Relaxed structures: GaAl2Sb2As

Biaxial strain was applied to GaAl2Sb2As in the (001) plane. Positive strain is tensile. Indices refer to the conventional cell of the ordered crystal (Imm2). The atoms and the rest of the lattice relaxed, so that the only stress is the imposed one.

GaAl2Sb2As (Imm2), relaxed in PW91 (VASP):
{"group": "Imm2", "cell": {"a": 4.301, "b": 12.862, "c": 6.052}, "sites": [["Al", "4d", 0, 0.3431, 0.989], ["As", "2b", 0, 0.5, 0.7491], ["Ga", "2a", 0, 0, 0.0205], ["Sb", "4d", 0, 0.1657, 0.7512]]}

GaAl2Sb2As (Imm2), +0.5% biaxial strain in the (001) plane, relaxed in r2SCAN (VASP):
{"group": "Imm2", "cell": {"a": 4.276, "b": 12.805, "c": 5.968}, "sites": [["Al", "4d", 0, 0.3433, 0.0115], ["As", "2b", 0, 0.5, 0.2517], ["Ga", "2a", 0, 0, 0.9792], ["Sb", "4d", 0, 0.1653, 0.2481]]}

GaAl2Sb2As (Imm2), +0.5% biaxial strain in the (001) plane, relaxed in PBE (GPAW):
{"group": "Imm2", "cell": {"a": 4.32, "b": 12.915, "c": 6.021}, "sites": [["Al", "4d", 0, 0.3428, 0.9895], ["As", "2b", 0, 0.5, 0.7497], ["Ga", "2a", 0, 0, 0.0196], ["Sb", "4d", 0, 0.1659, 0.7509]]}

GaAl2Sb2As (Imm2), +0.5% biaxial strain in the (001) plane, relaxed in PW91 (VASP):
{"group": "Imm2", "cell": {"a": 4.322, "b": 12.926, "c": 6.024}, "sites": [["Al", "4d", 0, 0.3431, 0.989], ["As", "2b", 0, 0.5, 0.7493], ["Ga", "2a", 0, 0, 0.0204], ["Sb", "4d", 0, 0.1657, 0.7511]]}

GaAl2Sb2As (Imm2), +1% biaxial strain in the (001) plane, relaxed in r2SCAN (VASP):
{"group": "Imm2", "cell": {"a": 4.297, "b": 12.868, "c": 5.94}, "sites": [["Al", "4d", 0, 0.3433, 0.9885], ["As", "2b", 0, 0.5, 0.7484], ["Ga", "2a", 0, 0, 0.0208], ["Sb", "4d", 0, 0.1653, 0.7519]]}

GaAl2Sb2As (Imm2), +1% biaxial strain in the (001) plane, relaxed in PBE (GPAW):
{"group": "Imm2", "cell": {"a": 4.341, "b": 12.979, "c": 5.993}, "sites": [["Al", "4d", 0, 0.3428, 0.9895], ["As", "2b", 0, 0.5, 0.7498], ["Ga", "2a", 0, 0, 0.0196], ["Sb", "4d", 0, 0.1659, 0.7508]]}

GaAl2Sb2As (Imm2), +1% biaxial strain in the (001) plane, relaxed in PW91 (VASP):
{"group": "Imm2", "cell": {"a": 4.344, "b": 12.99, "c": 5.996}, "sites": [["Al", "4d", 0, 0.3431, 0.9891], ["As", "2b", 0, 0.5, 0.7494], ["Ga", "2a", 0, 0, 0.0203], ["Sb", "4d", 0, 0.1658, 0.7511]]}

GaAl2Sb2As (Imm2), +1.5% biaxial strain in the (001) plane, relaxed in r2SCAN (VASP):
{"group": "Imm2", "cell": {"a": 4.319, "b": 12.932, "c": 5.912}, "sites": [["Al", "4d", 0, 0.3433, 0.9885], ["As", "2b", 0, 0.5, 0.7485], ["Ga", "2a", 0, 0, 0.0208], ["Sb", "4d", 0, 0.1653, 0.7518]]}

GaAl2Sb2As (Imm2), +1.5% biaxial strain in the (001) plane, relaxed in PBE (GPAW):
{"group": "Imm2", "cell": {"a": 4.363, "b": 13.044, "c": 5.964}, "sites": [["Al", "4d", 0, 0.3428, 0.0105], ["As", "2b", 0, 0.5, 0.2501], ["Ga", "2a", 0, 0, 0.9805], ["Sb", "4d", 0, 0.166, 0.2492]]}

GaAl2Sb2As (Imm2), +1.5% biaxial strain in the (001) plane, relaxed in PW91 (VASP):
{"group": "Imm2", "cell": {"a": 4.365, "b": 13.055, "c": 5.968}, "sites": [["Al", "4d", 0, 0.3431, 0.9891], ["As", "2b", 0, 0.5, 0.7495], ["Ga", "2a", 0, 0, 0.0203], ["Sb", "4d", 0, 0.1658, 0.751]]}

GaAl2Sb2As (Imm2), +1.5% biaxial strain in the (001) plane, other dimensions held, relaxed in r2SCAN (VASP):
{"group": "Imm2", "cell": {"a": 4.319, "b": 12.932, "c": 5.997}, "sites": [["Al", "4d", 0, 0.3433, 0.9887], ["As", "2b", 0, 0.5, 0.7489], ["Ga", "2a", 0, 0, 0.0203], ["Sb", "4d", 0, 0.1653, 0.7517]]}

GaAl2Sb2As (Imm2), +1.5% biaxial strain in the (001) plane, other dimensions held, relaxed in PBE (GPAW):
{"group": "Imm2", "cell": {"a": 4.363, "b": 13.044, "c": 6.049}, "sites": [["Al", "4d", 0, 0.3427, 0.0104], ["As", "2b", 0, 0.5, 0.2498], ["Ga", "2a", 0, 0, 0.9807], ["Sb", "4d", 0, 0.1659, 0.2494]]}

GaAl2Sb2As (Imm2), +1.5% biaxial strain in the (001) plane, other dimensions held, relaxed in PW91 (VASP):
{"group": "Imm2", "cell": {"a": 4.365, "b": 13.055, "c": 6.053}, "sites": [["Al", "4d", 0, 0.3431, 0.9892], ["As", "2b", 0, 0.5, 0.7499], ["Ga", "2a", 0, 0, 0.0201], ["Sb", "4d", 0, 0.1658, 0.7508]]}
